Relaxed structures: Ta2O5

The amount of Sn in Ta2O5 was varied, by putting it in place of one Ta atom in cells of 28 and 14 atoms. In each cell the atoms and the lattice relaxed.

Sn substituting for Ta in Ta2O5 (C2/m), 12.5% Sn, spin-polarized, relaxed in r2SCAN (VASP):
28
Lattice="-8.8498 0 -0.0286 -0.5167 0 -8.9328 4.1666 -6.6493 -4.4521" pbc="T T T"
O 1.619 -3.515 -11.195
O -4.589 -3.48 -10.152
Ta -6.347 -3.457 -9.531
O -6.954 -1.772 -9.034
O -2.703 -5.105 -8.867
O 1.659 -5.08 -8.94
O -2.997 -1.677 -8.88
Ta -3.537 -3.466 -8.382
Sn -7.777 -0.104 -8.439
O -0.858 -0.104 -7.879
O -5.243 -3.599 -7.719
O -2.548 -3.341 -6.743
O -7.014 -0.104 -6.636
O 0.094 -3.377 -5.672
O -4.372 -0.104 -5.689
Ta -1.664 -3.4 -5.05
Ta -6.118 -0.104 -5.001
O -2.271 -5.084 -4.553
O -2.507 -1.777 -4.488
O 1.687 -5.179 -4.399
O -6.87 -1.752 -4.415
Ta -3.25 -0.104 -3.988
Ta 1.146 -3.39 -3.901
O -0.559 -3.258 -3.239
O -4.946 -0.104 -3.25
O -2.236 -0.104 -2.313
O -8.646 -0.104 -1.096
Ta -1.662 -0.104 -0.529

Sn substituting for Ta in Ta2O5 (C2/m), 12.5% Sn, spin-polarized, relaxed in PBE (VASP):
28
Lattice="-9.0487 0 0.1772 -0.3199 0 -9.1425 4.3644 -6.6286 -4.6598" pbc="T T T"
O 1.902 -3.506 -11.5
O -4.508 -3.449 -10.269
Ta -6.268 -3.445 -9.608
O 1.918 -5.073 -9.209
O -6.901 -1.766 -9.091
O -2.555 -5.084 -9.028
O -2.83 -1.678 -9.037
Ta -3.417 -3.457 -8.513
Sn -7.76 -0.103 -8.458
O -0.654 -0.103 -8.086
O -5.13 -3.604 -7.824
O -2.462 -3.329 -6.84
O -7.022 -0.103 -6.625
O 0.176 -3.386 -5.787
O -4.391 -0.103 -5.701
Ta -1.583 -3.39 -5.126
Ta -6.138 -0.103 -4.965
O 1.854 -5.157 -4.554
O -2.217 -5.069 -4.609
O -2.446 -1.762 -4.549
O -6.92 -1.751 -4.369
Ta 1.267 -3.378 -4.03
Ta -3.229 -0.103 -4.027
O -0.446 -3.231 -3.341
O -4.935 -0.103 -3.254
O -2.269 -0.103 -2.301
O -8.866 -0.103 -0.906
Ta -1.686 -0.103 -0.505

Sn substituting for Ta in Ta2O5 (C2/m), 25% Sn, spin-polarized, relaxed in r2SCAN (VASP):
14
Lattice="-4.5084 0 4.7542 4.711 0 4.4591 0 6.5525 0" pbc="T T T"
O -0.283 6.45 1.062
O -2.158 3.174 2.314
O 0.46 3.174 3.412
Ta -1.311 3.174 4.032
Ta 3.031 6.45 4.001
O -2.032 1.535 4.572
O -2.032 4.813 4.572
O 2.206 1.446 4.652
O 2.206 4.902 4.652
Ta 1.516 3.174 5.161
Sn -2.884 6.45 5.199
O -0.171 3.174 5.856
O -2.113 6.45 7.017
O 0.373 6.45 8.139

Sn substituting for Ta in Ta2O5 (C2/m), 25% Sn, spin-polarized, relaxed in PBE (VASP):
14
Lattice="-4.6359 0 4.8944 4.7211 0 4.4739 0 6.5636 0" pbc="T T T"
O -0.28 6.461 1.06
O 2.378 6.461 2.284
O -2.229 3.18 2.392
O 0.394 3.18 3.481
Ta 3.022 6.461 4.032
Ta -1.381 3.18 4.129
O -2.118 1.538 4.678
O 2.192 1.454 4.698
O -2.118 4.822 4.678
O 2.192 4.905 4.698
Ta 1.478 3.18 5.227
Sn -2.995 6.461 5.323
O -0.218 3.18 5.94
O 0.237 6.461 8.275
